NiCoCu4Al6 (P2/m)

NiCoCu4Al6 was derived from RuCoCu4Al6 (Pm; itself made from Al2Cu by substitution) by replacing Ru by Ni.

How was it computed?
Structure relaxed by PBEsol in the program VASP. Relaxed separately: the machine-learned potential SevenNet-l3i5.

Computing times, on virtual CPUs of a shared server
Method | k-points | One run
PBEsol (VASP) | 5×7×7 | 2.3 min on 6 CPUs
SevenNet-l3i5 | n/a | 1.2 s on 1 CPU
One run is the wall time to compute the 12-atom cell from scratch, at fixed geometry with those k-points, plus any analysis of its bands, orbitals and charges, which differs between methods.

A machine-learned potential finds that this structure, once disturbed, distorts and gains at least 7 meV per atom. The density of states is a broadened average over interpolated bands, and can be 20% or more from the value at the Fermi level itself. The properties listed below are for a state with no moment on Co or Ni.

Where are the atoms?
The crystal is monoclinic (P2/m). Its primitive cell in extended XYZ format, in Å:
12
Lattice="6.8877 0 -0.0435 0 4.7315 0 -0.0021 0 4.7896" pbc="T T T"
Al 2.609 0 4.181
Al 0.832 0 2.184
Al 1.722 2.366 0.787
Al 6.116 2.366 2.166
Al 4.213 2.366 4.155
Al 5.165 0 0.766
Co 1.721 2.366 3.182
Cu 6.879 1.182 4.395
Cu 6.879 3.549 4.395
Cu 3.449 3.549 1.926
Cu 3.449 1.182 1.926
Ni 5.164 0 3.16

What does the calculation predict?
Property | Method and value
Formation energy (eV/atom) | PBEsol gives −0.258, SevenNet-l3i5 gives −0.290
Volume per atom (Å³) | PBEsol gives 13.01, SevenNet-l3i5 gives 13.29
Density of states within 0.4 eV of E_F (states/eV per atom) | PBEsol gives 0.31

It has no band gap in PBEsol.

What is known of its stability?
At 0 K, SevenNet-l3i5 finds it unstable, with imaginary vibration at the zone centre (down to 48i cm⁻¹).